Crystal record: LaY4LiS8 (I-4)

LaY4LiS8 was built from La5AgS8 (I-4) by replacing Ag by Li, then replacing 80% of the La by Y in an ordered pattern.

Our DFT code relaxed the cell in r2SCAN, with our DFT code's soft PAW datasets, plane waves to 500 eV, Gaussian smearing of 0.02 eV. A copy was also relaxed with the hybrid HSE06 (VASP) and PBEsol (our DFT code).

Computing times, on virtual CPUs of a shared AMD EPYC server
Method | k-points | One run
r2SCAN (our DFT code) | 4×4×4 | 46 s on 1 CPU
PBEsol (our DFT code) | 4×4×4 | 39 s on 1 CPU
HSE06 (VASP) | 2×2×2 | not given
One run is the wall time to compute the 14-atom cell from scratch, at fixed geometry with those k-points, plus any analysis of its bands, orbitals and charges, which differs between methods. Semilocal runs correct the energies, forces and stresses of HSE06 (VASP) for a coarse k-mesh, and a single run's time leaves them out.

The formation energy's elemental references include the S8 molecule. The HSE06 k-mesh is coarse, which can put its gap about 0.05 eV off.

The crystal is tetragonal (I-4). Its primitive cell in POSCAR format:
LaY4LiS8
1.0
-4.1889 4.1889 4.2184
4.1889 -4.1889 4.2184
4.1889 4.1889 -4.2184
S Li La Y
8 1 1 4
Direct
0.3701 0.9902 0.2489
0.8788 0.6299 0.6201
0.7413 0.1212 0.7511
0.0098 0.2587 0.3799
0.8574 0.6044 0.1018
0.2444 0.1426 0.7469
0.5025 0.7556 0.8982
0.3956 0.4975 0.2531
0 0 0
0.25 0.75 0.5
0.6208 0.2417 0.1244
0.5036 0.3792 0.621
0.1174 0.4964 0.8756
0.7583 0.8826 0.379

At 0 K, r2SCAN finds no imaginary vibration at the zone centre.

Property | r2SCAN | HSE06 | PBEsol
Band gap (eV) | 2.34 | 2.81 | 1.84
Formation energy (eV/atom) | −2.326 | −2.217 | −2.101
Volume per atom (Å³) | 21.15 | 20.83 | 20.14
Bulk modulus (GPa) | n/a | n/a | 79
Harmonic-mean electron mass (m_e) | 0.611 | n/a | 0.529
Harmonic-mean hole mass (m_e) | 0.63 | n/a | 0.62

In r2SCAN the gap is direct; the valence edge is mainly S p; the conduction edge is mainly Y d and La d.